Orthorhombic ErNiSi3 from first principles

The starting structure is Materials Project mp-12386.

VASP relaxed the atoms and the lattice in PBE, with PBE PAW potentials (Si, Ni_pv, Er_3), a 520 eV cutoff, Gaussian smearing of 0.1 eV and 7×7×7 k-points along the computed cell's own vectors. The spins are collinear and spin–orbit coupling is left out, so no moment has an orbital part. An atom's moment is the part within a sphere round it, so the atoms' moments needn't add up to the cell's.

Computing times, on virtual CPUs of a shared Intel Xeon server
Method | k-points | Work | Runs | Total CPU time
PBE (VASP) | 7×7×7 | 1 cell of 10 atoms, relaxed | 6 | 3.5 h
A total includes any relaxation, mostly from another method's geometry, and further runs for band edges, spin states, other properties or references, whose cells and meshes can differ.

The 4f electrons of Er are frozen in the core, as in Er³⁺, so no computed moment includes theirs. By Hund's rules the free ion has 9 μB, from spin and orbit together, and a crystal's field can lower that. The PBE formation energy is against the pure elements, each relaxed by the same method, and has no fitted corrections. In a test on known compounds, such values lay typically 0.05 eV per atom from measured enthalpies, and over 0.18 in one case of ten. It doesn't show whether the crystal is stable against other compounds.

Property | Method and value
Net spin moment of the 10-atom cell, without the 4f electrons of Er | PBE gives 0.00 μB
Formation energy | PBE gives −0.681 eV/atom
Volume | PBE gives 16.14 Å³ per atom

In PBE the state given has no atom with a moment of 0.1 μB or more, and no gap or one of under 0.1 eV. Its spins started with sizes of 1.5 μB on Ni. The crystal was first relaxed from a start with parallel spins, and two other patterns of signs were then tried at that geometry. Both ended with much the same moments as the first. An order that wasn't tried may lie lower. The relaxation kept the symmetry of the atoms and their starting spins. Any distortions of under 0.02 Å were then averaged out.

The crystal is orthorhombic (Cmmm). Its 10-atom cell in fractional coordinates:
a, b, c = 3.909, 3.934, 10.673 Å; α, β, γ = 90°, 79.45°, 90°
Si 0.556 0 0.8879
Si 0.444 0 0.1121
Si 0.7823 0 0.4354
Si 0.2177 0 0.5646
Si 0.0561 0.5 0.8878
Si 0.9439 0.5 0.1122
Ni 0.8893 0 0.2213
Ni 0.1107 0 0.7787
Er 0.6686 0.5 0.6627
Er 0.3314 0.5 0.3373

Spin moments in μB, without the 4f electrons of Er, in the same order of atoms:
PBE: 0.00 0.00 0.00 0.00 0.00 0.00 0.00 0.00 0.00 0.00

The measured lattice constant a is 3.9152 Å at 295 K (Kończyk et al., 2005), while PBE gives 3.909 Å. The measured lattice constant b is 20.948 Å at 295 K (Kończyk et al., 2005), while PBE gives 20.986 Å. The measured lattice constant c is 3.9313 Å at 295 K (Kończyk et al., 2005), while PBE gives 3.934 Å.